Relaxed structures: YZr2N3

In YZr2N3, every Y atom was replaced by La or Lu. Each began in the structure of YZr2N3, and the atoms and the lattice relaxed within its symmetry.

YZr2N3 (I4/mmm), relaxed in AM05 (VASP):
{"group": "I4/mmm", "cell": {"a": 3.284, "c": 13.892}, "sites": [["N", "2b", 0, 0, 0.5], ["N", "4e", 0, 0, 0.171], ["Y", "2a", 0, 0, 0], ["Zr", "4e", 0, 0, 0.3325]]}

YZr2N3 (I4/mmm), relaxed in r2SCAN-L (VASP):
{"group": "I4/mmm", "cell": {"a": 3.312, "c": 14.013}, "sites": [["N", "2b", 0, 0, 0.5], ["N", "4e", 0, 0, 0.1709], ["Y", "2a", 0, 0, 0], ["Zr", "4e", 0, 0, 0.3322]]}

YZr2N3 (I4/mmm), relaxed in r2SCAN+SOC (our DFT code):
{"group": "I4/mmm", "cell": {"a": 3.311, "c": 14.013}, "sites": [["N", "2b", 0, 0, 0.5], ["N", "4e", 0, 0, 0.1711], ["Y", "2a", 0, 0, 0], ["Zr", "4e", 0, 0, 0.3321]]}

LaZr2N3 (I4/mmm), unstable to distortion according to a learned potential, relaxed in PBEsol (our DFT code):
{"group": "I4/mmm", "cell": {"a": 3.408, "c": 14.253}, "sites": [["La", "2a", 0, 0, 0], ["N", "2b", 0, 0, 0.5], ["N", "4e", 0, 0, 0.1781], ["Zr", "4e", 0, 0, 0.3297]]}

LaZr2N3 (I4/mmm), unstable to distortion according to a learned potential, relaxed in r2SCAN+SOC (our DFT code):
{"group": "I4/mmm", "cell": {"a": 3.439, "c": 14.371}, "sites": [["La", "2a", 0, 0, 0], ["N", "2b", 0, 0, 0.5], ["N", "4e", 0, 0, 0.1787], ["Zr", "4e", 0, 0, 0.3292]]}

LuZr2N3 (I4/mmm), relaxed in PBEsol (our DFT code):
{"group": "I4/mmm", "cell": {"a": 3.247, "c": 13.773}, "sites": [["Lu", "2a", 0, 0, 0], ["N", "2b", 0, 0, 0.5], ["N", "4e", 0, 0, 0.168], ["Zr", "4e", 0, 0, 0.3331]]}

LuZr2N3 (I4/mmm), relaxed in AM05 (VASP):
{"group": "I4/mmm", "cell": {"a": 3.247, "c": 13.776}, "sites": [["Lu", "2a", 0, 0, 0], ["N", "2b", 0, 0, 0.5], ["N", "4e", 0, 0, 0.1681], ["Zr", "4e", 0, 0, 0.333]]}

LuZr2N3 (I4/mmm), relaxed in r2SCAN-L (VASP):
{"group": "I4/mmm", "cell": {"a": 3.276, "c": 13.911}, "sites": [["Lu", "2a", 0, 0, 0], ["N", "2b", 0, 0, 0.5], ["N", "4e", 0, 0, 0.1677], ["Zr", "4e", 0, 0, 0.3324]]}

LuZr2N3 (I4/mmm), relaxed in r2SCAN+SOC (our DFT code):
{"group": "I4/mmm", "cell": {"a": 3.268, "c": 13.882}, "sites": [["Lu", "2a", 0, 0, 0], ["N", "2b", 0, 0, 0.5], ["N", "4e", 0, 0, 0.1676], ["Zr", "4e", 0, 0, 0.3327]]}
